AgSnAs (R-3m)

This crystal was modelled from LiSnAs (R-3m) by replacing Li by Ag.

Method
r2SCAN+rVV10: meta-GGA DFT (VASP), gave the structure
rev-vdW-DF2: plane-wave DFT (VASP), relaxed for itself

Computing times, on virtual CPUs of a shared AMD EPYC server
Method | k-points | One run
r2SCAN+rVV10 (VASP) | 9×9×9 | 3.5 min on 16 CPUs
rev-vdW-DF2 (VASP) | 9×9×9 | 2.4 min on 4 CPUs
SCAN (VASP) | 9×9×9 | 14 min on 2 CPUs
HSE06 (VASP) | 5×5×5 | 34 min on 16 CPUs
One run is the wall time to compute the 6-atom cell from scratch, at fixed geometry with those k-points, plus any analysis of its bands, orbitals and charges, which differs between methods.

The density of states is a broadened average over interpolated bands, and can be 20% or more from the value at the Fermi level itself.

Properties
Property | r2SCAN+rVV10 | rev-vdW-DF2
Formation energy (eV/atom) | 0.056 | 0.062
Volume per atom (Å³) | 22.97 | 23.50
Density of states at E_F (states/eV per atom) | 0.26 | 0.31

It has no band gap in r2SCAN+rVV10.

Stability
In r2SCAN+rVV10 it is unstable against its elements.

Structure
Trigonal, R-3m (No. 166, hexagonal axes), with a = 4.184 Å, c = 27.272 Å
Ag 6c (0, 0, 0.1924)
As 6c (0, 0, 0.0903)
Sn 6c (0, 0, 0.3726)